Relaxed structures: Hf3TiC2S2

In Hf3TiC2S2, one C atom in 8 (next to 3 Hf and 3 Ti) was replaced by B or N. All runs used one cell of 32 atoms, in which the atoms and the lattice relaxed.

Hf3TiC2S2 (P3m1), relaxed in HSE06:
{"group": "P3m1", "cell": {"a": 3.332, "c": 11.805}, "sites": [["C", "1c", "2/3", "1/3", 0.1027], ["C", "1c", "2/3", "1/3", 0.5896], ["Hf", "1a", 0, 0, 0.0006], ["Hf", "1a", 0, 0, 0.6921], ["Hf", "1b", "1/3", "2/3", 0.4865], ["S", "1a", 0, 0, 0.3339], ["S", "1b", "1/3", "2/3", 0.846], ["Ti", "1b", "1/3", "2/3", 0.1921]]}

Hf3TiC2S2 (P3m1), relaxed in HSE12:
{"group": "P3m1", "cell": {"a": 3.33, "c": 11.797}, "sites": [["C", "1c", "2/3", "1/3", 0.103], ["C", "1c", "2/3", "1/3", 0.5896], ["Hf", "1a", 0, 0, 0.0008], ["Hf", "1a", 0, 0, 0.692], ["Hf", "1b", "1/3", "2/3", 0.4865], ["S", "1a", 0, 0, 0.3338], ["S", "1b", "1/3", "2/3", 0.8461], ["Ti", "1b", "1/3", "2/3", 0.1919]]}

B substituting for C (next to 3 Hf and 3 Ti) in Hf3TiC2S2 (P3m1), 1 in 8, relaxed in r2SCAN:
{"group": "P3m1", "cell": {"a": 6.703, "c": 11.837}, "sites": [["B", "1a", 0, 0, 0.8967], ["C", "1a", 0, 0, 0.41], ["C", "3d", 0.5, 0, 0.4101], ["C", "3d", 0.5003, 0.0005, 0.8991], ["Hf", "1b", "1/3", "2/3", 0.5129], ["Hf", "1c", "2/3", "1/3", 0.0003], ["Hf", "1c", "2/3", "1/3", 0.3081], ["Hf", "3d", 0.1666, 0.3333, 0.3081], ["Hf", "3d", 0.1683, 0.3365, 0.0017], ["Hf", "3d", 0.333, 0.1665, 0.5129], ["S", "1b", "1/3", "2/3", 0.1558], ["S", "1c", "2/3", "1/3", 0.663], ["S", "3d", 0.167, 0.3339, 0.6643], ["S", "3d", 0.334, 0.167, 0.155], ["Ti", "1b", "1/3", "2/3", 0.8076], ["Ti", "3d", 0.3388, 0.1694, 0.8059]]}

B substituting for C (next to 3 Hf and 3 Ti) in Hf3TiC2S2 (P3m1), 1 in 8, relaxed in PBEsol:
{"group": "P3m1", "cell": {"a": 6.633, "c": 11.761}, "sites": [["B", "1a", 0, 0, 0.8958], ["C", "1a", 0, 0, 0.4102], ["C", "3d", 0.5, 0, 0.4104], ["C", "3d", 0.5001, 0.0003, 0.8981], ["Hf", "1b", "1/3", "2/3", 0.514], ["Hf", "1c", "2/3", "1/3", 0.001], ["Hf", "1c", "2/3", "1/3", 0.3073], ["Hf", "3d", 0.1666, 0.3332, 0.3072], ["Hf", "3d", 0.1685, 0.3371, 0.0025], ["Hf", "3d", 0.3329, 0.1665, 0.514], ["S", "1b", "1/3", "2/3", 0.1555], ["S", "1c", "2/3", "1/3", 0.6641], ["S", "3d", 0.1669, 0.3337, 0.6656], ["S", "3d", 0.3339, 0.1669, 0.1546], ["Ti", "1b", "1/3", "2/3", 0.8066], ["Ti", "3d", 0.3398, 0.1699, 0.8047]]}

B substituting for C (next to 3 Hf and 3 Ti) in Hf3TiC2S2 (P3m1), 1 in 8, relaxed in HSE06:
{"group": "P3m1", "cell": {"a": 6.678, "c": 11.837}, "sites": [["B", "1a", 0, 0, 0.8953], ["C", "1a", 0, 0, 0.4103], ["C", "3d", 0.5, 0, 0.4104], ["C", "3d", 0.5002, 0.0005, 0.8976], ["Hf", "1b", "1/3", "2/3", 0.5133], ["Hf", "1c", "2/3", "1/3", 0.0002], ["Hf", "1c", "2/3", "1/3", 0.3081], ["Hf", "3d", 0.1666, 0.3333, 0.3081], ["Hf", "3d", 0.1683, 0.3367, 0.0014], ["Hf", "3d", 0.333, 0.1665, 0.5133], ["S", "1b", "1/3", "2/3", 0.1555], ["S", "1c", "2/3", "1/3", 0.6641], ["S", "3d", 0.167, 0.3339, 0.6655], ["S", "3d", 0.334, 0.167, 0.1547], ["Ti", "1b", "1/3", "2/3", 0.8078], ["Ti", "3d", 0.3394, 0.1697, 0.8059]]}

B substituting for C (next to 3 Hf and 3 Ti) in Hf3TiC2S2 (P3m1), 1 in 8, relaxed in HSE12:
{"group": "P3m1", "cell": {"a": 6.673, "c": 11.83}, "sites": [["B", "1a", 0, 0, 0.8951], ["C", "1a", 0, 0, 0.4104], ["C", "3d", 0.5, 0, 0.4104], ["C", "3d", 0.5003, 0.0005, 0.8973], ["Hf", "1b", "1/3", "2/3", 0.5132], ["Hf", "1c", "2/3", "1/3", 0.3083], ["Hf", "1c", "2/3", "1/3", 0], ["Hf", "3d", 0.1666, 0.3333, 0.3083], ["Hf", "3d", 0.1683, 0.3366, 0.0012], ["Hf", "3d", 0.333, 0.1665, 0.5132], ["S", "1b", "1/3", "2/3", 0.1555], ["S", "1c", "2/3", "1/3", 0.6642], ["S", "3d", 0.167, 0.334, 0.6656], ["S", "3d", 0.334, 0.167, 0.1548], ["Ti", "1b", "1/3", "2/3", 0.808], ["Ti", "3d", 0.3394, 0.1697, 0.8062]]}

N substituting for C (next to 3 Hf and 3 Ti) in Hf3TiC2S2 (P3m1), 1 in 8, relaxed in r2SCAN:
{"group": "P3m1", "cell": {"a": 6.685, "c": 11.775}, "sites": [["C", "1a", 0, 0, 0.41], ["C", "3d", 0.0006, 0.5003, 0.8988], ["C", "3d", 0.5, 0, 0.4101], ["Hf", "1b", "1/3", "2/3", 0.5132], ["Hf", "1c", "2/3", "1/3", 0.0001], ["Hf", "1c", "2/3", "1/3", 0.3078], ["Hf", "3d", 0.1665, 0.3331, 0.3076], ["Hf", "3d", 0.1668, 0.3336, 0.9984], ["Hf", "3d", 0.3329, 0.1665, 0.5133], ["N", "1a", 0, 0, 0.8999], ["S", "1b", "1/3", "2/3", 0.1522], ["S", "1c", "2/3", "1/3", 0.6665], ["S", "3d", 0.1664, 0.3327, 0.6656], ["S", "3d", 0.3325, 0.1662, 0.1535], ["Ti", "1b", "1/3", "2/3", 0.8077], ["Ti", "3d", 0.3362, 0.1681, 0.8087]]}

N substituting for C (next to 3 Hf and 3 Ti) in Hf3TiC2S2 (P3m1), 1 in 8, relaxed in PBEsol:
{"group": "P3m1", "cell": {"a": 6.612, "c": 11.712}, "sites": [["C", "1a", 0, 0, 0.4103], ["C", "3d", 0.0003, 0.5002, 0.8977], ["C", "3d", 0.5, 0, 0.4103], ["Hf", "1b", "1/3", "2/3", 0.5144], ["Hf", "1c", "2/3", "1/3", 0.0008], ["Hf", "1c", "2/3", "1/3", 0.3068], ["Hf", "3d", 0.1664, 0.3329, 0.9994], ["Hf", "3d", 0.1666, 0.3332, 0.3066], ["Hf", "3d", 0.3331, 0.1666, 0.5144], ["N", "1a", 0, 0, 0.8985], ["S", "1b", "1/3", "2/3", 0.1521], ["S", "1c", "2/3", "1/3", 0.6675], ["S", "3d", 0.1664, 0.3329, 0.6666], ["S", "3d", 0.3327, 0.1663, 0.1534], ["Ti", "1b", "1/3", "2/3", 0.8067], ["Ti", "3d", 0.3344, 0.1672, 0.8077]]}

N substituting for C (next to 3 Hf and 3 Ti) in Hf3TiC2S2 (P3m1), 1 in 8, relaxed in HSE06:
{"group": "P3m1", "cell": {"a": 6.662, "c": 11.769}, "sites": [["C", "1a", 0, 0, 0.4104], ["C", "3d", 0.0006, 0.5003, 0.8974], ["C", "3d", 0.5, 0, 0.4104], ["Hf", "1b", "1/3", "2/3", 0.5137], ["Hf", "1c", "2/3", "1/3", 0.3079], ["Hf", "1c", "2/3", "1/3", 0.9996], ["Hf", "3d", 0.1665, 0.3331, 0.3076], ["Hf", "3d", 0.1667, 0.3335, 0.9979], ["Hf", "3d", 0.3329, 0.1665, 0.5138], ["N", "1a", 0, 0, 0.8985], ["S", "1b", "1/3", "2/3", 0.152], ["S", "1c", "2/3", "1/3", 0.6676], ["S", "3d", 0.1664, 0.3327, 0.6668], ["S", "3d", 0.3325, 0.1663, 0.1533], ["Ti", "1b", "1/3", "2/3", 0.8078], ["Ti", "3d", 0.3364, 0.1682, 0.8089]]}

N substituting for C (next to 3 Hf and 3 Ti) in Hf3TiC2S2 (P3m1), 1 in 8, relaxed in HSE12:
{"group": "P3m1", "cell": {"a": 6.658, "c": 11.759}, "sites": [["C", "1a", 0, 0, 0.4104], ["C", "3d", 0.0006, 0.5003, 0.8972], ["C", "3d", 0.5, 0, 0.4105], ["Hf", "1b", "1/3", "2/3", 0.5136], ["Hf", "1c", "2/3", "1/3", 0.3081], ["Hf", "1c", "2/3", "1/3", 0.9994], ["Hf", "3d", 0.1665, 0.333, 0.3078], ["Hf", "3d", 0.1668, 0.3335, 0.9976], ["Hf", "3d", 0.3329, 0.1664, 0.5137], ["N", "1a", 0, 0, 0.8983], ["S", "1b", "1/3", "2/3", 0.1519], ["S", "1c", "2/3", "1/3", 0.6677], ["S", "3d", 0.1663, 0.3327, 0.667], ["S", "3d", 0.3325, 0.1662, 0.1532], ["Ti", "1b", "1/3", "2/3", 0.8079], ["Ti", "3d", 0.3368, 0.1684, 0.8091]]}
